Relaxed structures: Cu2HgSnTe4

The amount of Pb in Cu2HgSnTe4 was varied, by putting it in place of one Cu atom in cells of 40 and 16 atoms. In each cell the atoms and the lattice relaxed.

Pb substituting for Cu in Cu2HgSnTe4 (I-42m), 10% Pb, relaxed in r2SCAN (our DFT code):
{"group": "I-4", "cell": {"a": 14.164, "c": 12.504}, "sites": [["Cu", "2b", 0, 0, 0.5], ["Cu", "8g", 0.0987, 0.3101, 0.9959], ["Cu", "8g", 0.1044, 0.2984, 0.5008], ["Hg", "2d", 0, 0.5, 0.75], ["Hg", "8g", 0.1112, 0.7946, 0.2609], ["Pb", "2a", 0, 0, 0], ["Sn", "2c", 0, 0.5, 0.25], ["Sn", "8g", 0.1009, 0.7952, 0.7437], ["Te", "8g", 0.0433, 0.6478, 0.3962], ["Te", "8g", 0.0484, 0.1503, 0.6043], ["Te", "8g", 0.0528, 0.651, 0.8916], ["Te", "8g", 0.0577, 0.1772, 0.1314], ["Te", "8g", 0.2457, 0.2508, 0.8962]]}

Pb substituting for Cu in Cu2HgSnTe4 (I-42m), 10% Pb, relaxed in PBEsol (our DFT code):
{"group": "I-4", "cell": {"a": 14.038, "c": 12.377}, "sites": [["Cu", "2b", 0, 0, 0.5], ["Cu", "8g", 0.099, 0.3111, 0.9951], ["Cu", "8g", 0.1046, 0.298, 0.5003], ["Hg", "2d", 0, 0.5, 0.75], ["Hg", "8g", 0.1098, 0.796, 0.2596], ["Pb", "2a", 0, 0, 0], ["Sn", "2c", 0, 0.5, 0.25], ["Sn", "8g", 0.1007, 0.795, 0.744], ["Te", "8g", 0.0434, 0.6492, 0.3969], ["Te", "8g", 0.0493, 0.15, 0.6028], ["Te", "8g", 0.0528, 0.6495, 0.8931], ["Te", "8g", 0.0575, 0.1785, 0.1295], ["Te", "8g", 0.2453, 0.2499, 0.8969]]}

Pb substituting for Cu in Cu2HgSnTe4 (I-42m), 10% Pb, relaxed in BEEF-vdW (VASP):
{"group": "I-4", "cell": {"a": 14.505, "c": 12.698}, "sites": [["Cu", "2b", 0, 0, 0.5], ["Cu", "8g", 0.0993, 0.3107, 0.9947], ["Cu", "8g", 0.1042, 0.2988, 0.5008], ["Hg", "2d", 0, 0.5, 0.75], ["Hg", "8g", 0.1099, 0.7957, 0.2607], ["Pb", "2a", 0, 0, 0], ["Sn", "2c", 0, 0.5, 0.25], ["Sn", "8g", 0.1009, 0.7956, 0.7439], ["Te", "8g", 0.0431, 0.647, 0.3958], ["Te", "8g", 0.0474, 0.1507, 0.6039], ["Te", "8g", 0.053, 0.6518, 0.8915], ["Te", "8g", 0.0586, 0.1762, 0.13], ["Te", "8g", 0.2463, 0.2514, 0.8955]]}

Pb substituting for Cu in Cu2HgSnTe4 (I-42m), 10% Pb, relaxed in HSE06 (VASP):
{"group": "I-4", "cell": {"a": 14.158, "c": 12.515}, "sites": [["Cu", "2b", 0, 0, 0.5], ["Cu", "8g", 0.0982, 0.3079, 0.9959], ["Cu", "8g", 0.1037, 0.2992, 0.5004], ["Hg", "2d", 0, 0.5, 0.75], ["Hg", "8g", 0.1099, 0.7954, 0.2616], ["Pb", "2a", 0, 0, 0], ["Sn", "2c", 0, 0.5, 0.25], ["Sn", "8g", 0.1012, 0.7942, 0.7424], ["Te", "8g", 0.0444, 0.6459, 0.3932], ["Te", "8g", 0.047, 0.1512, 0.6067], ["Te", "8g", 0.0529, 0.6521, 0.8881], ["Te", "8g", 0.0584, 0.1735, 0.1338], ["Te", "8g", 0.2459, 0.2502, 0.8935]]}

Pb substituting for Cu in Cu2HgSnTe4 (I-42m), 25% Pb, relaxed in r2SCAN (our DFT code):
16
Lattice="-3.2221 3.1893 -6.3222 3.2221 -3.1893 -6.3222 -6.5907 -6.5254 0" pbc="T T T"
Te -5.182 -4.732 -11.149
Te -1.628 -1.648 -10.775
Pb -3.332 -6.489 -9.392
Cu -6.554 -3.299 -9.447
Te -4.909 -1.654 -8.221
Te -1.609 1.581 -8.221
Te -1.406 -4.609 -7.854
Te 1.332 -1.843 -7.854
Hg -3.283 -3.003 -6.328
Sn -6.397 -0.072 -6.28
Sn -0.12 -0.001 -6.28
Hg -3.235 2.93 -6.328
Te -4.704 -5.056 -4.827
Te -1.667 -1.614 -4.453
Cu -0.037 -3.226 -3.181
Cu -3.259 -0.037 -3.211

Pb substituting for Cu in Cu2HgSnTe4 (I-42m), 25% Pb, relaxed in PBEsol (our DFT code):
16
Lattice="-3.2004 3.1685 -6.2929 3.2004 -3.1685 -6.2929 -6.4711 -6.4069 0" pbc="T T T"
Te -5.118 -4.619 -11.075
Te -1.585 -1.599 -10.708
Pb -3.253 -6.389 -9.385
Cu -6.454 -3.221 -9.365
Te -4.815 -1.615 -8.191
Te -1.621 1.58 -8.191
Te -1.372 -4.537 -7.826
Te 1.337 -1.835 -7.826
Hg -3.233 -2.976 -6.306
Sn -6.306 -0.034 -6.256
Sn -0.13 -0.001 -6.256
Hg -3.203 2.941 -6.306
Te -4.588 -4.991 -4.782
Te -1.651 -1.605 -4.415
Cu -0.018 -3.186 -3.177
Cu -3.218 -0.017 -3.209

Pb substituting for Cu in Cu2HgSnTe4 (I-42m), 25% Pb, relaxed in BEEF-vdW (VASP):
16
Lattice="-3.3078 3.29 -6.4717 3.3078 -3.29 -6.4717 -6.6445 -6.6086 0" pbc="T T T"
Te -5.217 -4.74 -11.377
Te -1.659 -1.672 -11.031
Pb -3.329 -6.601 -9.665
Cu -6.637 -3.311 -9.609
Te -4.982 -1.628 -8.389
Te -1.648 1.614 -8.389
Te -1.404 -4.701 -8.059
Te 1.39 -1.893 -8.059
Hg -3.331 -3.074 -6.478
Sn -6.526 0.014 -6.453
Sn -0.104 -0.028 -6.453
Hg -3.299 3.06 -6.478
Te -4.75 -5.173 -4.906
Te -1.664 -1.632 -4.559
Cu -0.007 -3.297 -3.253
Cu -3.315 -0.007 -3.333

Pb substituting for Cu in Cu2HgSnTe4 (I-42m), 25% Pb, relaxed in HSE06 (VASP):
16
Lattice="-3.2198 3.2062 -6.3562 3.2198 -3.2062 -6.3562 -6.5611 -6.5349 0" pbc="T T T"
Te -5.125 -4.696 -11.216
Te -1.634 -1.641 -10.878
Pb -3.311 -6.504 -9.477
Cu -3.25 -0.031 -9.522
Cu -6.531 -3.298 -9.434
Te -4.897 -1.636 -8.191
Te -1.603 1.575 -8.191
Te -1.413 -4.618 -7.918
Te 1.352 -1.856 -7.918
Hg -3.283 -3.066 -6.341
Sn -6.395 -0.016 -6.336
Sn -0.106 -0.045 -6.336
Hg -3.218 3.004 -6.341
Te -4.716 -5.106 -4.86
Te -1.646 -1.626 -4.522
Cu -3.25 -0.031 -3.286
